Relaxed structures: Mg2LaAg

In Mg2LaAg, one La atom in 8 was replaced by K, Sr or Y. All runs used one cell of 32 atoms, in which the atoms and the lattice relaxed.

Mg2LaAg (F-43m), relaxed in SOGGA (VASP):
{"group": "F-43m", "cell": {"a": 7.209}, "sites": [["Ag", "4c", 0.25, 0.25, 0.25], ["La", "4a", 0, 0, 0], ["Mg", "4b", 0, 0, 0.5], ["Mg", "4d", 0.25, 0.25, 0.75]]}

Mg2LaAg (F-43m), relaxed in r2SCAN+D3(BJ) (our DFT code):
{"group": "F-43m", "cell": {"a": 7.259}, "sites": [["Ag", "4c", 0.25, 0.25, 0.25], ["La", "4a", 0, 0, 0], ["Mg", "4b", 0, 0, 0.5], ["Mg", "4d", 0.25, 0.25, 0.75]]}

K substituting for La in Mg2LaAg (F-43m), 1 in 8, relaxed in r2SCAN (our DFT code):
{"group": "F-43m", "cell": {"a": 14.707}, "sites": [["Ag", "16e", 0.1245, 0.1245, 0.3755], ["Ag", "16e", 0.1297, 0.1297, 0.8703], ["K", "4a", 0, 0, 0], ["La", "4b", 0, 0, 0.5], ["La", "24g", 0.0022, 0.25, 0.25], ["Mg", "4c", 0.25, 0.25, 0.25], ["Mg", "4d", 0.25, 0.25, 0.75], ["Mg", "16e", 0.1218, 0.1218, 0.1218], ["Mg", "16e", 0.1265, 0.1265, 0.6265], ["Mg", "24f", 0, 0, 0.2536]]}

K substituting for La in Mg2LaAg (F-43m), 1 in 8, relaxed in PBEsol (our DFT code):
{"group": "F-43m", "cell": {"a": 14.52}, "sites": [["Ag", "16e", 0.1247, 0.1247, 0.3753], ["Ag", "16e", 0.1299, 0.1299, 0.8701], ["K", "4a", 0, 0, 0], ["La", "4b", 0, 0, 0.5], ["La", "24g", 0.002, 0.25, 0.25], ["Mg", "4c", 0.25, 0.25, 0.25], ["Mg", "4d", 0.25, 0.25, 0.75], ["Mg", "16e", 0.1218, 0.1218, 0.1218], ["Mg", "16e", 0.1265, 0.1265, 0.6265], ["Mg", "24f", 0, 0, 0.2534]]}

K substituting for La in Mg2LaAg (F-43m), 1 in 8, relaxed in SOGGA (VASP):
{"group": "F-43m", "cell": {"a": 14.475}, "sites": [["Ag", "16e", 0.1247, 0.1247, 0.3753], ["Ag", "16e", 0.1297, 0.1297, 0.8703], ["K", "4a", 0, 0, 0], ["La", "4b", 0, 0, 0.5], ["La", "24g", 0.002, 0.25, 0.25], ["Mg", "4c", 0.25, 0.25, 0.25], ["Mg", "4d", 0.25, 0.25, 0.75], ["Mg", "16e", 0.1217, 0.1217, 0.1217], ["Mg", "16e", 0.1265, 0.1265, 0.6265], ["Mg", "24f", 0, 0, 0.2534]]}

K substituting for La in Mg2LaAg (F-43m), 1 in 8, relaxed in r2SCAN+D3(BJ) (our DFT code):
{"group": "F-43m", "cell": {"a": 14.572}, "sites": [["Ag", "16e", 0.1245, 0.1245, 0.3755], ["Ag", "16e", 0.1287, 0.1287, 0.8713], ["K", "4a", 0, 0, 0], ["La", "4b", 0, 0, 0.5], ["La", "24g", 0.0021, 0.25, 0.25], ["Mg", "4c", 0.25, 0.25, 0.25], ["Mg", "4d", 0.25, 0.25, 0.75], ["Mg", "16e", 0.1213, 0.1213, 0.1213], ["Mg", "16e", 0.1264, 0.1264, 0.6264], ["Mg", "24f", 0, 0, 0.2533]]}

K substituting for La in Mg2LaAg (F-43m), 1 in 8, relaxed in HSE06 (our DFT code):
{"group": "F-43m", "cell": {"a": 14.765}, "sites": [["Ag", "16e", 0.1247, 0.1247, 0.3753], ["Ag", "16e", 0.1299, 0.1299, 0.8701], ["K", "4a", 0, 0, 0], ["La", "4b", 0, 0, 0.5], ["La", "24g", 0.002, 0.25, 0.25], ["Mg", "4c", 0.25, 0.25, 0.25], ["Mg", "4d", 0.25, 0.25, 0.75], ["Mg", "16e", 0.1224, 0.1224, 0.1224], ["Mg", "16e", 0.1266, 0.1266, 0.6266], ["Mg", "24f", 0, 0, 0.2541]]}

Sr substituting for La in Mg2LaAg (F-43m), 1 in 8, relaxed in r2SCAN (our DFT code):
{"group": "F-43m", "cell": {"a": 14.686}, "sites": [["Ag", "16e", 0.1253, 0.1253, 0.3747], ["Ag", "16e", 0.1273, 0.1273, 0.8727], ["La", "4b", 0, 0, 0.5], ["La", "24g", 0.0003, 0.25, 0.25], ["Mg", "4c", 0.25, 0.25, 0.25], ["Mg", "4d", 0.25, 0.25, 0.75], ["Mg", "16e", 0.1255, 0.1255, 0.1255], ["Mg", "16e", 0.1257, 0.1257, 0.6257], ["Mg", "24f", 0, 0, 0.2514], ["Sr", "4a", 0, 0, 0]]}

Sr substituting for La in Mg2LaAg (F-43m), 1 in 8, relaxed in PBEsol (our DFT code):
{"group": "F-43m", "cell": {"a": 14.498}, "sites": [["Ag", "16e", 0.1253, 0.1253, 0.3747], ["Ag", "16e", 0.1273, 0.1273, 0.8727], ["La", "4b", 0, 0, 0.5], ["La", "24g", 0.0002, 0.25, 0.25], ["Mg", "4c", 0.25, 0.25, 0.25], ["Mg", "4d", 0.25, 0.25, 0.75], ["Mg", "16e", 0.1253, 0.1253, 0.1253], ["Mg", "16e", 0.1256, 0.1256, 0.6256], ["Mg", "24f", 0, 0, 0.2513], ["Sr", "4a", 0, 0, 0]]}

Sr substituting for La in Mg2LaAg (F-43m), 1 in 8, relaxed in SOGGA (VASP):
{"group": "F-43m", "cell": {"a": 14.456}, "sites": [["Ag", "16e", 0.1253, 0.1253, 0.3747], ["Ag", "16e", 0.1275, 0.1275, 0.8725], ["La", "4b", 0, 0, 0.5], ["La", "24g", 0.0002, 0.25, 0.25], ["Mg", "4c", 0.25, 0.25, 0.25], ["Mg", "4d", 0.25, 0.25, 0.75], ["Mg", "16e", 0.1253, 0.1253, 0.1253], ["Mg", "16e", 0.1257, 0.1257, 0.6257], ["Mg", "24f", 0, 0, 0.2513], ["Sr", "4a", 0, 0, 0]]}

Sr substituting for La in Mg2LaAg (F-43m), 1 in 8, relaxed in r2SCAN+D3(BJ) (our DFT code):
{"group": "F-43m", "cell": {"a": 14.555}, "sites": [["Ag", "16e", 0.1253, 0.1253, 0.3747], ["Ag", "16e", 0.1269, 0.1269, 0.8731], ["La", "4b", 0, 0, 0.5], ["La", "24g", 0.0002, 0.25, 0.25], ["Mg", "4c", 0.25, 0.25, 0.25], ["Mg", "4d", 0.25, 0.25, 0.75], ["Mg", "16e", 0.1253, 0.1253, 0.1253], ["Mg", "16e", 0.1257, 0.1257, 0.6257], ["Mg", "24f", 0, 0, 0.2512], ["Sr", "4a", 0, 0, 0]]}

Sr substituting for La in Mg2LaAg (F-43m), 1 in 8, relaxed in HSE06 (our DFT code):
{"group": "F-43m", "cell": {"a": 14.739}, "sites": [["Ag", "16e", 0.1254, 0.1254, 0.3746], ["Ag", "16e", 0.1275, 0.1275, 0.8725], ["La", "4b", 0, 0, 0.5], ["La", "24g", 0.0003, 0.25, 0.25], ["Mg", "4c", 0.25, 0.25, 0.25], ["Mg", "4d", 0.25, 0.25, 0.75], ["Mg", "16e", 0.1257, 0.1257, 0.1257], ["Mg", "16e", 0.1258, 0.1258, 0.6258], ["Mg", "24f", 0, 0, 0.2517], ["Sr", "4a", 0, 0, 0]]}

Y substituting for La in Mg2LaAg (F-43m), 1 in 8, relaxed in r2SCAN (our DFT code):
{"group": "F-43m", "cell": {"a": 14.592}, "sites": [["Ag", "16e", 0.1208, 0.1208, 0.8792], ["Ag", "16e", 0.1251, 0.1251, 0.3749], ["La", "4b", 0, 0, 0.5], ["La", "24g", 0.0004, 0.25, 0.75], ["Mg", "4c", 0.25, 0.25, 0.25], ["Mg", "4d", 0.25, 0.25, 0.75], ["Mg", "16e", 0.1229, 0.1229, 0.1229], ["Mg", "16e", 0.1249, 0.1249, 0.6249], ["Mg", "24f", 0, 0, 0.2488], ["Y", "4a", 0, 0, 0]]}

Y substituting for La in Mg2LaAg (F-43m), 1 in 8, relaxed in PBEsol (our DFT code):
{"group": "F-43m", "cell": {"a": 14.412}, "sites": [["Ag", "16e", 0.1212, 0.1212, 0.8788], ["Ag", "16e", 0.1251, 0.1251, 0.3749], ["La", "4b", 0, 0, 0.5], ["La", "24g", 0.0003, 0.25, 0.75], ["Mg", "4c", 0.25, 0.25, 0.25], ["Mg", "4d", 0.25, 0.25, 0.75], ["Mg", "16e", 0.123, 0.123, 0.123], ["Mg", "16e", 0.1249, 0.1249, 0.6249], ["Mg", "24f", 0, 0, 0.2491], ["Y", "4a", 0, 0, 0]]}

Y substituting for La in Mg2LaAg (F-43m), 1 in 8, relaxed in SOGGA (VASP):
{"group": "F-43m", "cell": {"a": 14.37}, "sites": [["Ag", "16e", 0.1216, 0.1216, 0.8784], ["Ag", "16e", 0.1251, 0.1251, 0.3749], ["La", "4b", 0, 0, 0.5], ["La", "24g", 0.0002, 0.25, 0.75], ["Mg", "4c", 0.25, 0.25, 0.25], ["Mg", "4d", 0.25, 0.25, 0.75], ["Mg", "16e", 0.1231, 0.1231, 0.1231], ["Mg", "16e", 0.1249, 0.1249, 0.6249], ["Mg", "24f", 0, 0, 0.2492], ["Y", "4a", 0, 0, 0]]}

Y substituting for La in Mg2LaAg (F-43m), 1 in 8, relaxed in r2SCAN+D3(BJ) (our DFT code):
{"group": "F-43m", "cell": {"a": 14.465}, "sites": [["Ag", "16e", 0.1211, 0.1211, 0.8789], ["Ag", "16e", 0.1251, 0.1251, 0.3749], ["La", "4b", 0, 0, 0.5], ["La", "24g", 0.0004, 0.25, 0.75], ["Mg", "4c", 0.25, 0.25, 0.25], ["Mg", "4d", 0.25, 0.25, 0.75], ["Mg", "16e", 0.1231, 0.1231, 0.1231], ["Mg", "16e", 0.1249, 0.1249, 0.6249], ["Mg", "24f", 0, 0, 0.2488], ["Y", "4a", 0, 0, 0]]}

Y substituting for La in Mg2LaAg (F-43m), 1 in 8, relaxed in HSE06 (our DFT code):
{"group": "F-43m", "cell": {"a": 14.637}, "sites": [["Ag", "16e", 0.1211, 0.1211, 0.8789], ["Ag", "16e", 0.1251, 0.1251, 0.3749], ["La", "4b", 0, 0, 0.5], ["La", "24g", 0.0003, 0.25, 0.75], ["Mg", "4c", 0.25, 0.25, 0.25], ["Mg", "4d", 0.25, 0.25, 0.75], ["Mg", "16e", 0.123, 0.123, 0.123], ["Mg", "16e", 0.125, 0.125, 0.625], ["Mg", "24f", 0, 0, 0.2489], ["Y", "4a", 0, 0, 0]]}
